Cubic La3ScCo4Te4 from first principles

La3ScCo4Te4 was derived from ScCoTe (F-43m) by replacing 75% of the Sc by La in an ordered pattern.

How was it computed?
Structure relaxed by PBE in the program VASP.

Computing times, on virtual CPUs of a shared server
Method | k-points | One run
PBE (VASP) | 5×5×5 | 3.6 min on 1 CPU
One run is the wall time to compute the 12-atom cell from scratch, at fixed geometry with those k-points, plus any analysis of its bands, orbitals and charges, which differs between methods.

A machine-learned potential finds that this structure, once disturbed, distorts and gains at least 9 meV per atom. The properties listed below are for a state with no moment on Co. Spin-orbit coupling is left out of the properties listed below, though the crystal holds Te.

Where are the atoms?
The crystal is cubic (P-43m). Its primitive cell in extended XYZ format, in Å:
12
Lattice="6.4487 0 0 0 -6.4487 0 0 0 -6.4487" pbc="T T T"
La 0 0 0
La 0 -3.224 -3.224
La 3.224 0 -3.224
Sc 3.224 -3.224 0
Co 1.695 -4.754 -4.919
Co 1.695 -1.695 -1.529
Co 4.754 -4.754 -1.529
Co 4.754 -1.695 -4.919
Te 3.224 -3.224 -3.224
Te 3.224 0 0
Te 0 -3.224 0
Te 0 0 -3.224

What does the calculation predict?
Band gap (eV): PBE gives 0.41
Formation energy (eV/atom): PBE gives −0.704
Volume per atom (Å³): PBE gives 22.35
Harmonic-mean electron mass (m_e): PBE gives 0.652
Harmonic-mean hole mass (m_e): PBE gives 1.66

In PBE the gap is indirect; the valence edge is mainly Co d; the conduction edge is mainly Co d.